Ta2Mo2TiC5 (I4/mmm)

This crystal was built from Ta2W2TiC5 (I4/mmm; itself made from TaC by substitution) by replacing W by Mo.

The geometry is from r2SCAN (VASP, 520 eV cutoff) under symmetry constraints. Values from PBEsol (VASP) and the machine-learned potential SevenNet-l3i5 follow a separate relaxation.

Computing times, on virtual CPUs of a shared Intel Xeon server
Method | k-points | One run
r2SCAN (VASP) | 9×9×9 | 3.5 min on 2 CPUs
PBEsol (VASP) | 9×9×9 | 3.4 min on 1 CPU
LAK (VASP) | 9×9×9 | 5.6 min on 2 CPUs
SevenNet-l3i5 | n/a | 1.1 s on 1 CPU
One run is the wall time to compute the 10-atom cell from scratch, at fixed geometry with those k-points, plus any analysis of its bands, orbitals and charges, which differs between methods.

A machine-learned potential finds that this structure, once disturbed, distorts and gains at least 8 meV per atom. The formation energy's elemental references include diamond-cubic C. The density of states is a broadened average over interpolated bands, and can be 20% or more from the value at the Fermi level itself.

The crystal is tetragonal (I4/mmm). Its primitive cell in extended XYZ format, in Å:
10
Lattice="0 -3.1135 0 -3.1135 0 0 1.5568 -1.5568 -10.996" pbc="T T T"
C 0 -3.114 -4.386
C -1.557 -1.557 -2.147
C 0 0 0
C 0 -3.114 -8.849
C -1.557 -1.557 -6.61
Ti -1.557 -1.557 0
Ta 0 -3.114 -6.654
Ta -1.557 -1.557 -4.342
Mo 0 -3.114 -2.097
Mo -1.557 -1.557 -8.899

Method | Formation energy (eV/atom) | Volume per atom (Å³) | Bulk modulus (GPa) | Density of states at E_F (states/eV per atom)
r2SCAN | −0.486 | 10.66 | n/a | 0.40
PBEsol | −0.449 | 10.44 | n/a | 0.39
SevenNet-l3i5 | −0.426 | 10.74 | 294 | n/a

It has no band gap in r2SCAN, and the states at the Fermi level are mainly Mo d and Ta d.

At 0 K, SevenNet-l3i5 finds it unstable, with imaginary vibration in a supercell of 40 atoms (down to 97i cm⁻¹).